Cubic BaSrCdMoO6 from first principles

This crystal was derived from Ba2NiMoO6 (Fm-3m) by replacing 50% of the Ba by Sr in an ordered pattern, then replacing Ni by Cd.

We optimised the atoms and lattice with plane-wave PBEsol in VASP, keeping the symmetry. We then ran the hybrid HSE03 (VASP) and r2SCAN (VASP) on the result. For comparison we relaxed it with the machine-learned potential PET-OMat-S.

Computing times, on virtual CPUs of a shared Intel Xeon server
Method | k-points | One run
PBEsol (VASP) | 7×7×7 | 2.3 min on 1 CPU
r2SCAN (VASP) | 7×7×7 | 14 min on 1 CPU
HSE03 (VASP) | 4×4×4 | 7.5 min on 16 CPUs
PET-OMat-S | n/a | under 1 s on 1 CPU
One run is the wall time to compute the 10-atom cell from scratch, at fixed geometry with those k-points, plus any analysis of its bands, orbitals and charges, which differs between methods.

A machine-learned potential finds that this structure, once disturbed, distorts and gains at least 29 meV per atom.

The crystal is cubic (F-43m). Its primitive cell in extended XYZ format, in Å:
10
Lattice="0 4.128 4.128 4.128 0 4.128 4.128 4.128 0" pbc="T T T"
O 2.221 4.128 4.128
O 4.128 2.221 4.128
O 6.035 4.128 4.128
O 4.128 6.035 4.128
O 4.128 4.128 2.221
O 4.128 4.128 6.035
Cd 0 0 0
Mo 4.128 4.128 4.128
Sr 2.064 2.064 2.064
Ba 6.192 6.192 6.192

Cd has 6 O at 2.22 Å; Mo has 6 O at 1.91 Å.

Band gap (eV): PBEsol gives 2.23, HSE03 gives 3.36, r2SCAN gives 2.59
Formation energy (eV/atom): PBEsol gives −2.346
Volume per atom (Å³): PBEsol gives 14.07, PET-OMat-S gives 14.67
Harmonic-mean electron mass (m_e): PBEsol gives 1.873

In PBEsol the gap is indirect; the valence edge is mainly O p; the conduction edge is mainly Mo d.

At 0 K, PET-OMat-S finds it unstable, with imaginary vibration at the zone centre (down to 148i cm⁻¹).